Computed properties of SnSi2C3 (Imm2)

The starting structure is that of SiC (F-43m), with 1/3 of the Si replaced by Sn in one ordered arrangement.

How was it computed?
Structure relaxed by PBEsol in a DFT program. Also run on that structure: the hybrid PBE0. Relaxed separately: the machine-learned potential PET-MAD-S 1.6.

Computing times, on virtual CPUs of a shared Intel Xeon (Granite Rapids) server
Method | k-points | One run
PBEsol | 8×8×8 | 38 s on 1 CPU
r2SCAN | 8×8×8 | 41 s on 1 CPU
PBE0 | 4×4×4 | 43 s on 1 CPU
PET-MAD-S 1.6 | n/a | under 1 s on 1 CPU
One run is the wall time to compute the 6-atom cell from scratch, at fixed geometry with those k-points, plus any analysis of its bands, orbitals and charges, which differs between methods.

The formation energy's elemental references include diamond-cubic C. The hardness isn't simulated, but is estimated as 0.151 times the shear modulus, by Teter's empirical rule. In tests on known covalent crystals, that was typically within 20% of the measured hardness, and at times 50% off. It leaves out the hardening of real samples by alloying, dopants and other defects.

Where are the atoms?
The crystal is orthorhombic (Imm2). Its primitive cell in fractional coordinates:
a, b, c = 3.22, 4.587, 5.602 Å; α, β, γ = 65.83°, 106.7°, 90°
C 0 0.0538 0
C 0.6836 0.2918 0.3671
C 0.3164 0.6589 0.6329
Si 0.1701 0.0776 0.3402
Si 0.8299 0.4178 0.6598
Sn 0.5 0.7501 0

What is known of its stability?
At 0 K, PBEsol finds no imaginary vibration at the zone centre. In PBEsol it is unstable against its elements.

What does the calculation predict?
Property | PBEsol | PBE0 | PET-MAD-S 1.6
Band gap (eV) | 1.02 | 2.58 | n/a
Formation energy (eV/atom) | 0.116 | n/a | 0.084
Volume per atom (Å³) | 11.94 | n/a | 12.07
Bulk modulus (GPa) | 190 | n/a | 188
Vickers hardness estimate (GPa) | 21.6 | n/a | 22.0
Harmonic-mean electron mass (m_e) | 0.288 | n/a | n/a

In PBEsol the gap is indirect; the valence edge is mainly C p.